Monoclinic Sn5Ge4Si7 from first principles

The starting structure is that of Si (P6_3/mmc), with 1/4 of the Si replaced by Ge and 5/16 of the Si replaced by Sn in one ordered arrangement.

Method
Our DFT code relaxed the cell in r2SCAN, with our DFT code's soft PAW datasets, plane waves to 500 eV, Gaussian smearing of 0.02 eV. A copy was also relaxed with PBEsol (our DFT code).

Computing times, on virtual CPUs of a shared AMD EPYC server
Method | k-points | One run
r2SCAN (our DFT code) | 3×6×2 | 2 min on 1 CPU
r2SCAN (VASP) | 3×6×2 | not given
PBEsol (our DFT code) | 3×6×2 | 49 s on 1 CPU
MS2 (VASP) | 3×6×2 | not given
HSE06 (our DFT code) | 2×3×1 | 65 s on 1 CPU
One run is the wall time to compute the 16-atom cell from scratch, at fixed geometry with those k-points, plus any analysis of its bands, orbitals and charges, which differs between methods. Semilocal runs correct the energies, forces and stresses of HSE06 (our DFT code) for a coarse k-mesh, and a single run's time leaves them out.

The hardness isn't simulated, but is estimated as 0.151 times the shear modulus, by Teter's empirical rule. In tests on known covalent crystals, that was typically within 20% of the measured hardness, and at times 50% off. It leaves out the hardening of real samples by alloying, dopants and other defects.

Structure
The crystal is monoclinic (Pm). Its primitive cell in POSCAR format:
Sn5Ge4Si7
1.0
-7.1425 0 0.0061
0 4.1174 0
0.0116 0 -13.6383
Si Ge Sn
7 4 5
Direct
0.6635 0.5 0.9606
0.6551 0.5 0.786
0.8242 0 0.5237
0.6652 0.5 0.4688
0.6679 0.5 0.2936
0.1659 0 0.9722
0.3439 0.5 0.5355
0.8277 0 0.0185
0.3542 0.5 0.7136
0.1683 0 0.488
0.3357 0.5 0.02
0.8148 0 0.7139
0.8175 0 0.2151
0.1782 0 0.7821
0.3519 0.5 0.2121
0.1659 0 0.2963

Properties
Property | Method and value
Formation energy (eV/atom) | r2SCAN gives 0.158, PBEsol gives 0.140
Bulk modulus (GPa) | PBEsol gives 63
Vickers hardness estimate (GPa) | PBEsol gives 5.0
Shear modulus (GPa) | PBEsol gives 33

The tight-binding model GFN1-xTB has no result, as it relaxes the crystal to another structure.

Stability
At 0 K, PBEsol finds no imaginary vibration at the zone centre. In r2SCAN it is unstable against its elements.